Crystal record: IrBr2I2 (Cmmm)

This crystal was modelled from PtBr2I2 (Cmmm) by replacing Pt by Ir.

r2SCAN+D3(BJ): meta-GGA DFT (VASP), gave the structure
HSE06+D3(BJ): hybrid DFT (VASP), at the r2SCAN+D3(BJ) geometry

Computing times, on virtual CPUs of a shared Intel Xeon server
Method | k-points | One run
r2SCAN+D3(BJ) (VASP) | 7×7×10 | not given
r2SCAN+D3(BJ) (GPAW) | 7×7×10 | 3.2 min on 8 CPUs
r2SCAN (GPAW) | 7×7×10 | 3 min on 8 CPUs
TASK (VASP) | 7×7×10 | not given
HSE06+D3(BJ) (VASP) | 6×6×10 | not given
One run is the wall time to compute the 5-atom cell from scratch, at fixed geometry with those k-points, plus any analysis of its bands, orbitals and charges, which differs between methods. HSE06+D3(BJ) (VASP) takes its exact exchange from every second k-point along each axis.

The formation energy's elemental references include the Br2 molecule and the I2 molecule. HSE06+D3(BJ) tends to make a metal's bands too wide and its moments too large, so a GGA is often nearer to measurement. The density of states is a broadened average over interpolated bands, and can be 20% or more from the value at the Fermi level itself.

Orthorhombic, Cmmm (No. 65), with a = 8.242 Å, b = 8.828 Å, c = 3.951 Å
Br 4g (0.301, 0, 0)
I 4j (0, 0.202, 1/2)
Ir 2a (0, 0, 0)

Property | Method and value
Formation energy (eV/atom) | r2SCAN+D3(BJ) gives −0.459
Volume per atom (Å³) | r2SCAN+D3(BJ) gives 28.75
Density of states at E_F (states/eV per atom) | r2SCAN+D3(BJ) gives 0.95, HSE06+D3(BJ) gives 0.70

It has no band gap in r2SCAN+D3(BJ), and the states at the Fermi level are mainly Ir d, Br p and I p. It has none in HSE06+D3(BJ) either.